Monoclinic Ni3In4 from first principles

The starting structure is a calculated one from the Alexandria database (agm002167611).

Method
We optimised the atoms and lattice with plane-wave r2SCAN, keeping the symmetry. We then ran the hybrid HSE06 on the result. For comparison we relaxed it with PBEsol and the machine-learned potential MACE-MPA-0.

Computing times, on virtual CPUs of a shared AMD EPYC server
Method | k-points | One run
r2SCAN | 9×9×8 | 2.1 min on 2 CPUs
PBEsol | 9×9×8 | 2.3 min on 1 CPU
r2SCAN+rVV10 | 9×9×8 | 1.8 min on 2 CPUs
HSE06 | 9×9×8 | 4.5 min on 12 CPUs
HISS | 9×9×8 | 4 min on 12 CPUs
MACE-MPA-0 | n/a | under 1 s on 1 CPU
One run is the wall time to compute the 7-atom cell from scratch, at fixed geometry with those k-points, plus any analysis of its bands, orbitals and charges, which differs between methods.

The properties listed below are for a state with no moment on Ni. HSE06 tends to make a metal's bands too wide and its moments too large, so a GGA is often nearer to measurement. The density of states is a broadened average over interpolated bands, and can be 20% or more from the value at the Fermi level itself.

Structure
{"space_group": "C2/m (No. 12)", "abc_angstrom": [12.286, 4.147, 5.181], "angles": [90, 108.5, 90], "sites": [["Ni", "2a", 0, 0, 0], ["Ni", "4i", 0.2128, 0, 0.3361], ["In", "4i", 0.1678, 0, 0.8008], ["In", "4i", 0.5789, 0, 0.3004]]}

Properties
Property | r2SCAN | HSE06 | PBEsol | MACE-MPA-0
Formation energy (eV/atom) | −0.131 | n/a | −0.128 | −0.114
Volume per atom (Å³) | 17.88 | n/a | 17.54 | 18.53
Bulk modulus (GPa) | n/a | n/a | 94 | 72
Density of states at E_F (states/eV per atom) | 0.53 | 0.39 | 0.55 | n/a
Shear modulus (GPa) | n/a | n/a | 35 | 31
Debye temperature from elasticity (K) | n/a | n/a | 260 | 247
Highest phonon at Γ (cm⁻¹) | n/a | n/a | 230 | 204

It has no band gap in r2SCAN. It has none in HSE06 or HISS either.

Stability
At 0 K, PBEsol finds no imaginary vibration at the zone centre.